Relaxed structures: SrBeF4

In SrBeF4, one Be atom in 8 was replaced by Li, Al or Cu. All runs used one cell of 48 atoms, in which the atoms and the lattice relaxed.

Li substituting for Be in SrBeF4 (P21/c), 1 in 8, spin-polarized, relaxed in HSE06:
48
Lattice="5.271 -0.0487 -6.7282 5.683 -0.0408 6.8605 -5.4095 -8.2476 -0.0736" pbc="T T T"
Sr 4.385 -2.622 -5.667
F 2.478 -4.203 -5.586
Be 1.255 -4.45 -4.661
F 5.241 -0.352 -4.672
F 1.741 -5.499 -3.641
F 3.79 -2.775 -3.207
F -0.799 -5.51 -2.799
F 4.448 -5.237 -2.658
F -2.552 -7.584 -2.16
Sr 1.685 -1.661 -2.154
Sr 6.966 -1.576 -2.162
F 2.97 -7.621 -2.117
Be 4.098 -3.841 -2.136
F 0.023 -7.98 -1.985
Be 4.165 -8 -1.179
Be -1.332 -7.892 -1.239
Sr 1.086 -5.762 -1.164
F 2.848 -3.853 -1.233
F 5.331 -3.451 -1.235
F 0.139 -3.424 -1.089
F 3.758 -1.06 -0.616
F 9.227 -1.121 -0.52
F -1.131 -6.805 -0.179
F 4.391 -6.885 -0.131
F 1.197 -1.359 0.241
F 6.592 -1.575 0.3
F 1.718 -7.331 0.683
F -3.724 -7.139 0.675
Sr 4.411 -2.642 1.081
F 0.261 -4.945 1.306
F 5.735 -4.883 1.27
Be 1.336 -0.274 1.313
F 2.812 -4.521 1.419
Be 6.771 -0.456 1.352
F 5.382 -0.435 2.068
Sr -1.531 -6.691 2.242
Be 1.473 -4.543 2.212
Sr 3.848 -6.761 2.31
F 2.499 -0.62 2.284
F 7.919 -0.776 2.356
F 1.108 -3.137 2.716
F 6.366 -3.233 2.949
F 1.735 -5.632 3.276
F 3.69 -2.666 3.625
Li 4.822 -3.848 4.371
F 0.241 -7.998 4.765
F 2.956 -3.66 5.128
Sr 1.239 -5.799 5.658

Li substituting for Be in SrBeF4 (P21/c), 1 in 8, spin-polarized, relaxed in PBEsol:
48
Lattice="5.2114 -0.0053 -6.7106 5.6595 -0.0415 6.8737 -5.4009 -8.1336 -0.0608" pbc="T T T"
Sr 4.303 -2.525 -5.632
F 2.51 -4.296 -5.451
F 5.146 -0.284 -4.702
Be 1.162 -4.339 -4.635
F 1.536 -5.413 -3.568
F 3.725 -2.682 -3.219
F -0.791 -5.412 -2.788
F 4.383 -5.145 -2.689
F -2.487 -7.426 -2.216
F 2.936 -7.464 -2.132
Be 4.037 -3.746 -2.14
Sr 1.645 -1.633 -2.148
Sr 7.064 -1.63 -2.08
F 0.093 -7.89 -1.949
Be -1.292 -7.773 -1.259
F 2.751 -3.782 -1.275
Be 4.121 -7.835 -1.181
F 5.242 -3.367 -1.215
Sr 1.098 -5.655 -1.07
F 0.076 -3.394 -1.058
F 3.703 -1.016 -0.612
F 9.155 -1.078 -0.524
F -1.105 -6.653 -0.205
F 4.319 -6.71 -0.13
F 1.183 -1.386 0.242
F 6.553 -1.561 0.344
F 1.738 -7.193 0.711
F -3.71 -7.026 0.658
Sr 4.342 -2.524 1.166
F 0.22 -4.869 1.34
F 5.64 -4.765 1.301
F 2.751 -4.45 1.347
Be 1.325 -0.277 1.301
Be 6.745 -0.43 1.377
F 5.351 -0.338 2.079
Sr -1.599 -6.572 2.196
Be 1.453 -4.448 2.216
Sr 3.775 -6.64 2.266
F 2.489 -0.602 2.276
F 7.91 -0.74 2.372
F 1.098 -3.04 2.724
F 6.412 -3.053 2.884
F 1.779 -5.497 3.308
F 3.77 -2.61 3.512
Li 4.417 -3.795 4.673
F 0.284 -7.892 4.791
F 2.803 -3.797 5.578
Sr 1.221 -5.678 5.672

Li substituting for Be in SrBeF4 (P21/c), 1 in 8, spin-polarized, relaxed in r2SCAN:
48
Lattice="5.2064 -0.0215 -6.7042 5.4929 -0.0331 6.7419 -5.3105 -8.2912 -0.014" pbc="T T T"
F 2.362 -4.268 -5.667
Sr 4.241 -2.597 -5.68
Be 1.212 -4.472 -4.628
F 5.228 -0.417 -4.551
F 1.753 -5.456 -3.585
F 3.714 -2.811 -3.23
F -0.78 -5.515 -2.693
F 4.348 -5.256 -2.572
Sr 1.617 -1.626 -2.197
Sr 6.768 -1.541 -2.249
F -2.553 -7.584 -2.125
F 2.817 -7.587 -2.128
Be 4.031 -3.829 -2.121
F 0.022 -7.927 -1.954
F 5.282 -3.429 -1.261
Be 4.04 -7.975 -1.226
Be -1.326 -7.891 -1.208
F 2.815 -3.76 -1.175
Sr 1.117 -5.746 -1.096
F 0.168 -3.417 -1.056
F 9.016 -1.076 -0.678
F 3.688 -1.041 -0.699
F 4.27 -6.903 -0.145
F -1.172 -6.826 -0.126
F 6.445 -1.573 0.207
F 1.118 -1.3 0.172
F 1.64 -7.364 0.73
F -3.69 -7.162 0.831
Sr 4.211 -2.644 1.022
F 0.126 -4.978 1.315
F 5.46 -4.937 1.264
F 2.661 -4.614 1.303
Be 6.647 -0.489 1.274
Be 1.322 -0.301 1.305
F 5.31 -0.507 2.069
Be 1.372 -4.57 2.166
F 7.856 -0.837 2.202
F 2.553 -0.711 2.168
Sr -1.466 -6.761 2.302
Sr 3.763 -6.784 2.276
F 1.058 -3.133 2.611
F 6.17 -3.21 2.821
F 1.654 -5.617 3.258
F 3.564 -2.658 3.549
Li 4.64 -3.85 4.318
F 0.147 -7.947 4.646
F 2.856 -3.62 5.145
Sr 1.234 -5.779 5.661

Al substituting for Be in SrBeF4 (P21/c), 1 in 8, spin-polarized, relaxed in HSE06:
48
Lattice="5.2458 0.0119 -6.8848 5.6235 -0.0963 6.9959 -5.3735 -8.2055 0.0067" pbc="T T T"
Sr 4.223 -2.519 -5.613
F 2.595 -4.454 -5.544
F 5.225 -0.274 -4.871
Be 1.288 -4.466 -4.697
F 1.555 -5.55 -3.621
F 3.803 -2.675 -3.185
F -0.958 -5.052 -2.857
F 4.328 -5.182 -2.683
Sr 6.957 -1.603 -2.27
Sr 1.676 -1.517 -2.291
F -2.431 -7.454 -2.217
F 2.965 -7.634 -2.118
Be 4.005 -3.793 -2.14
F 0.081 -7.886 -2.03
F 2.684 -3.778 -1.324
Be -1.269 -7.831 -1.249
F 5.215 -3.454 -1.196
Be 4.165 -7.93 -1.147
Sr 1.243 -5.811 -1.043
F -0.318 -3.927 -0.667
F 3.742 -1.018 -0.703
F 9.205 -1.073 -0.499
F -1.033 -6.781 -0.168
F 4.31 -6.758 -0.141
F 1.14 -1.49 0.205
F 6.558 -1.515 0.242
F -3.692 -7.198 0.611
F 1.803 -7.284 0.8
Sr 4.372 -2.57 1.103
Be 1.328 -0.353 1.226
Be 6.782 -0.459 1.343
F 5.688 -4.898 1.363
F 2.713 -4.53 1.377
F 0.234 -5.072 1.571
F 5.424 -0.402 2.096
F 2.493 -0.66 2.211
Sr -1.569 -6.652 2.282
Sr 3.865 -6.663 2.334
Be 1.458 -4.534 2.32
F 7.967 -0.804 2.312
F 6.602 -3.161 2.829
F 1.058 -3.11 2.766
F 3.684 -2.776 3.43
F 1.852 -5.495 3.462
Al 4.472 -3.558 4.816
F 0.275 -7.933 4.974
F 2.874 -3.689 5.584
Sr 1.264 -5.733 5.845

Al substituting for Be in SrBeF4 (P21/c), 1 in 8, spin-polarized, relaxed in PBEsol:
48
Lattice="5.2051 0.024 -6.842 5.5686 -0.0956 6.9439 -5.3357 -8.1401 0.0185" pbc="T T T"
Sr 4.185 -2.484 -5.576
F 2.569 -4.4 -5.514
F 5.175 -0.259 -4.833
Be 1.263 -4.417 -4.658
F 1.552 -5.496 -3.575
F 3.76 -2.643 -3.176
F -0.93 -5.043 -2.809
F 4.308 -5.16 -2.648
Sr 1.674 -1.498 -2.273
F -2.446 -7.372 -2.194
Sr 6.902 -1.585 -2.25
F 2.912 -7.553 -2.119
Be 3.975 -3.758 -2.123
F 0.079 -7.809 -2.028
F 2.652 -3.732 -1.3
Be -1.268 -7.752 -1.235
F 5.193 -3.408 -1.185
Be 4.118 -7.859 -1.149
Sr 1.233 -5.76 -1.037
F 3.702 -1.015 -0.705
F -0.281 -3.873 -0.643
F 9.103 -1.081 -0.526
F -1.019 -6.703 -0.15
F 4.265 -6.691 -0.131
F 1.119 -1.482 0.183
F 6.495 -1.511 0.231
F -3.647 -7.12 0.628
F 1.785 -7.205 0.809
Sr 4.327 -2.545 1.091
Be 1.321 -0.353 1.217
F 2.682 -4.492 1.343
Be 6.723 -0.453 1.336
F 5.601 -4.859 1.353
F 0.196 -5.027 1.568
F 5.362 -0.4 2.095
F 2.495 -0.676 2.195
Sr -1.574 -6.6 2.276
Sr 3.818 -6.597 2.321
Be 1.433 -4.485 2.302
F 7.921 -0.799 2.3
F 1.027 -3.053 2.74
F 6.503 -3.102 2.808
F 1.843 -5.444 3.45
F 3.623 -2.772 3.388
Al 4.435 -3.525 4.787
F 0.274 -7.869 4.931
F 2.831 -3.673 5.566
Sr 1.246 -5.689 5.808

Al substituting for Be in SrBeF4 (P21/c), 1 in 8, spin-polarized, relaxed in r2SCAN:
48
Lattice="5.2425 0.0959 -6.9014 5.3756 -0.0938 6.8279 -5.3167 -8.2793 0.1473" pbc="T T T"
F 2.455 -4.54 -5.678
Sr 4.075 -2.508 -5.668
F 5.193 -0.301 -4.876
Be 1.253 -4.442 -4.69
F 1.589 -5.434 -3.554
F 3.736 -2.723 -3.243
F -0.868 -5.139 -2.677
F 4.236 -5.212 -2.575
Sr 6.811 -1.533 -2.372
Sr 1.664 -1.468 -2.34
F 2.835 -7.614 -2.187
F -2.461 -7.43 -2.127
Be 3.982 -3.77 -2.144
F 0.063 -7.814 -1.984
F 5.235 -3.393 -1.282
Be 4.016 -7.885 -1.182
Be -1.269 -7.798 -1.183
F 2.732 -3.654 -1.225
Sr 1.351 -5.79 -0.981
F 3.712 -0.944 -0.828
F 8.991 -0.972 -0.711
F -0.15 -3.895 -0.609
F 4.034 -6.722 -0.165
F -1.102 -6.767 -0.085
F 1.13 -1.502 0.13
F 6.394 -1.46 0.122
F -3.731 -7.289 0.808
F 1.59 -7.296 0.907
Sr 4.112 -2.574 0.972
Be 1.272 -0.421 1.201
Be 6.582 -0.44 1.246
F 5.335 -4.903 1.326
F 2.445 -4.629 1.253
F -0.023 -5.055 1.695
F 2.478 -0.752 2.132
F 5.267 -0.457 2.068
F 7.816 -0.774 2.161
Sr 3.694 -6.688 2.323
Be 1.279 -4.526 2.298
Sr -1.629 -6.753 2.364
F 0.949 -3.058 2.645
F 6.416 -3.084 2.561
F 3.504 -2.935 3.3
F 1.736 -5.411 3.477
Al 4.348 -3.592 4.708
F 0.137 -7.928 4.991
F 2.803 -3.625 5.581
Sr 1.215 -5.752 5.865

Cu substituting for Be in SrBeF4 (P21/c), 1 in 8, spin-polarized, relaxed in HSE06:
48
Lattice="5.2345 -0.0121 -6.75 5.7548 -0.0744 6.9683 -5.4302 -8.2327 -0.0734" pbc="T T T"
Sr 4.357 -2.594 -5.626
F 2.519 -4.239 -5.373
F 5.147 -0.3 -4.76
Be 1.209 -4.51 -4.601
F 1.584 -5.638 -3.619
F 3.759 -2.708 -3.155
F -0.892 -5.529 -2.738
F 4.401 -5.175 -2.692
F -2.497 -7.596 -2.225
F 3.024 -7.609 -2.06
Be 4.059 -3.803 -2.106
Sr 1.664 -1.627 -2.115
Sr 7.129 -1.635 -2.084
F 0.077 -8.011 -1.945
Be -1.308 -7.884 -1.255
F 2.781 -3.862 -1.228
F 5.261 -3.437 -1.17
Be 4.206 -7.972 -1.108
Sr 1.105 -5.782 -1.118
F 0.052 -3.432 -1.071
F 3.744 -1.031 -0.589
F 9.292 -1.099 -0.399
F -1.116 -6.777 -0.197
F 4.404 -6.82 -0.085
F 1.23 -1.432 0.302
F 6.646 -1.607 0.378
F -3.766 -7.149 0.586
F 1.818 -7.339 0.701
Sr 4.425 -2.542 1.119
F 0.374 -4.908 1.299
Be 1.314 -0.262 1.306
F 5.802 -4.854 1.371
Be 6.814 -0.448 1.391
F 2.934 -4.474 1.589
F 5.409 -0.323 2.025
Sr -1.57 -6.665 2.247
Sr 3.826 -6.816 2.334
Be 1.53 -4.547 2.283
F 2.43 -0.531 2.332
F 7.903 -0.803 2.447
F 1.171 -3.16 2.831
F 6.366 -3.378 3.207
F 1.74 -5.699 3.292
F 4.04 -2.186 3.573
Cu 4.523 -3.798 4.306
F 0.337 -8.023 4.894
F 2.865 -3.893 5.259
Sr 1.292 -5.753 5.723

Cu substituting for Be in SrBeF4 (P21/c), 1 in 8, spin-polarized, relaxed in PBEsol:
48
Lattice="5.1807 -0.0107 -6.7027 5.6926 -0.0718 6.9169 -5.3753 -8.1542 -0.0718" pbc="T T T"
Sr 4.299 -2.565 -5.595
F 2.484 -4.222 -5.377
F 5.091 -0.301 -4.703
Be 1.183 -4.485 -4.582
F 1.572 -5.586 -3.571
F 3.707 -2.685 -3.15
F -0.876 -5.488 -2.701
F 4.376 -5.149 -2.653
F -2.508 -7.499 -2.206
F 2.963 -7.518 -2.059
Be 4.031 -3.763 -2.084
Sr 1.64 -1.621 -2.102
Sr 7.055 -1.614 -2.061
F 0.084 -7.919 -1.95
Be -1.301 -7.797 -1.252
F 2.758 -3.809 -1.189
F 5.244 -3.392 -1.155
Be 4.15 -7.888 -1.107
Sr 1.093 -5.709 -1.097
F 0.071 -3.399 -1.054
F 3.699 -1.036 -0.601
F 9.166 -1.095 -0.397
F -1.098 -6.696 -0.184
F 4.362 -6.737 -0.081
F 1.21 -1.422 0.287
F 6.576 -1.62 0.377
F -3.705 -7.055 0.609
F 1.81 -7.254 0.693
Sr 4.359 -2.514 1.123
F 0.316 -4.865 1.299
Be 1.31 -0.262 1.305
F 5.691 -4.833 1.361
Be 6.753 -0.451 1.382
F 2.884 -4.438 1.546
F 5.346 -0.325 2.021
Sr -1.551 -6.593 2.231
Sr 3.787 -6.731 2.312
Be 1.492 -4.504 2.27
F 2.445 -0.557 2.312
F 7.854 -0.805 2.434
F 1.145 -3.106 2.812
F 6.283 -3.323 3.16
F 1.714 -5.668 3.27
F 4.026 -2.111 3.58
Cu 4.488 -3.756 4.229
F 0.339 -7.944 4.845
F 2.845 -3.858 5.192
Sr 1.288 -5.71 5.677

Cu substituting for Be in SrBeF4 (P21/c), 1 in 8, spin-polarized, relaxed in r2SCAN:
48
Lattice="5.1698 0.0143 -6.7365 5.6075 -0.0749 6.8955 -5.3454 -8.2249 -0.0272" pbc="T T T"
Sr 4.231 -2.561 -5.631
F 2.441 -4.279 -5.417
F 5.109 -0.325 -4.706
Be 1.169 -4.526 -4.582
F 1.564 -5.616 -3.572
F 3.687 -2.711 -3.166
F -0.875 -5.505 -2.665
F 4.321 -5.16 -2.626
F -2.515 -7.528 -2.183
F 2.902 -7.548 -2.07
Be 4.004 -3.764 -2.082
Sr 1.602 -1.601 -2.14
Sr 6.974 -1.595 -2.108
F 0.062 -7.933 -1.955
Be -1.308 -7.83 -1.24
F 2.751 -3.773 -1.166
F 5.219 -3.386 -1.177
Be 4.093 -7.902 -1.128
Sr 1.122 -5.738 -1.069
F 0.071 -3.421 -1.044
F 3.684 -1.004 -0.652
F 9.102 -1.037 -0.46
F -1.116 -6.746 -0.163
F 4.287 -6.756 -0.106
F 6.52 -1.631 0.345
F 1.202 -1.44 0.271
F 1.765 -7.339 0.718
F -3.712 -7.15 0.666
Sr 4.238 -2.513 1.1
F 0.258 -4.915 1.324
Be 6.707 -0.476 1.348
Be 1.31 -0.298 1.295
F 5.577 -4.893 1.374
F 2.81 -4.508 1.508
F 5.327 -0.358 2.028
Sr 3.768 -6.784 2.313
Sr -1.526 -6.662 2.276
Be 1.445 -4.55 2.267
F 2.471 -0.608 2.259
F 7.833 -0.842 2.366
F 1.133 -3.142 2.791
F 6.213 -3.362 3.13
F 1.67 -5.69 3.281
F 3.998 -2.118 3.602
Cu 4.425 -3.777 4.227
F 0.274 -7.964 4.84
F 2.8 -3.852 5.223
Sr 1.278 -5.738 5.718
